Relaxed structures: LiCaSb

In strained LiCaSb, one Sb atom in 8 was replaced by Se, Sn or Bi. All runs used one cell of 24 atoms, in which the atoms and the lattice normal to the strained plane relaxed.

Se substituting for Sb in LiCaSb (P4/nmm), under +1% of biaxial strain in the (001) plane (on the ordered crystal's own axes), 1 in 8, spin-polarized, relaxed in PBEsol (VASP):
{"group": "I4mm", "cell": {"a": 9.05, "c": 14.244}, "sites": [["Ca", "2a", 0, 0, 0.0815], ["Ca", "2a", 0, 0, 0.5852], ["Ca", "4b", 0, 0.5, 0.0878], ["Ca", "8c", 0.2475, 0.2475, 0.9132], ["Li", "8d", 0, 0.2467, 0.2511], ["Li", "8d", 0, 0.2506, 0.749], ["Sb", "2a", 0, 0, 0.8642], ["Sb", "4b", 0, 0.5, 0.3674], ["Sb", "8c", 0.2486, 0.2486, 0.134], ["Se", "2a", 0, 0, 0.369]]}

Sn substituting for Sb in LiCaSb (P4/nmm), under +1% of biaxial strain in the (001) plane (on the ordered crystal's own axes), 1 in 8, relaxed in PBEsol (VASP):
{"group": "I4mm", "cell": {"a": 9.05, "c": 14.493}, "sites": [["Ca", "2a", 0, 0, 0.0907], ["Ca", "2a", 0, 0, 0.5838], ["Ca", "4b", 0, 0.5, 0.0864], ["Ca", "8c", 0.2496, 0.2496, 0.4136], ["Li", "8d", 0, 0.2485, 0.7503], ["Li", "8d", 0, 0.2497, 0.2487], ["Sb", "2a", 0, 0, 0.87], ["Sb", "4b", 0, 0.5, 0.3669], ["Sb", "8c", 0.2494, 0.2494, 0.6332], ["Sn", "2a", 0, 0, 0.3656]]}

Bi substituting for Sb in LiCaSb (P4/nmm), under +1% of biaxial strain in the (001) plane (on the ordered crystal's own axes), 1 in 8, relaxed in PBEsol (VASP):
{"group": "I4mm", "cell": {"a": 9.05, "c": 14.475}, "sites": [["Bi", "2a", 0, 0, 0.3682], ["Ca", "2a", 0, 0, 0.0874], ["Ca", "2a", 0, 0, 0.5885], ["Ca", "4b", 0, 0.5, 0.0858], ["Ca", "8c", 0.2485, 0.2485, 0.9139], ["Li", "8d", 0, 0.2508, 0.7499], ["Li", "8d", 0, 0.2524, 0.2493], ["Sb", "2a", 0, 0, 0.8671], ["Sb", "4b", 0, 0.5, 0.3675], ["Sb", "8c", 0.2499, 0.2499, 0.6325]]}
